Relaxed structures: Ga2S2Te

One point defect at a time was put into Ga2S2Te: S vacancy; Ga vacancy; Li interstitial. The perfect cell has 30 atoms. Its lattice was held, and the atoms relaxed.

A neutral Li interstitial in Ga2S2Te (I41md), 30-atom cell, relaxed in PBE (GPAW):
31
Lattice="-7.2323 0 0 0 -7.2323 0 -3.6162 -3.6162 15.6007" pbc="T T T"
Te -7.232 -3.619 0.017
S -5.523 -7.206 1.335
S -1.709 -7.206 1.335
Ga -7.232 -5.574 1.683
Ga -7.232 -1.652 1.723
Li -3.616 -6.492 2.627
Te -3.616 -3.655 2.683
S -7.232 -5.397 4.008
S -7.232 -1.818 4.055
Ga -5.665 -3.607 4.318
Ga -1.567 -3.607 4.318
Te -3.616 -7.229 5.339
S -5.382 -3.616 6.644
S -1.85 -3.616 6.644
Ga -3.616 -5.18 6.925
Ga -3.616 -2.058 6.92
Te -7.232 -7.23 7.83
S -3.616 -8.962 9.222
S -3.616 -5.479 9.232
Ga -9.237 -7.219 9.473
Ga -5.228 -7.219 9.473
Te -7.232 -3.605 10.407
S -8.974 -7.215 11.795
S -5.491 -7.215 11.795
Ga -7.232 -8.822 12.043
Ga -7.232 -5.612 12.043
Te -3.616 -3.608 12.958
S -7.232 -9.08 14.376
S -7.232 -5.334 14.371
Ga -8.836 -3.589 14.588
Ga -5.629 -3.589 14.588
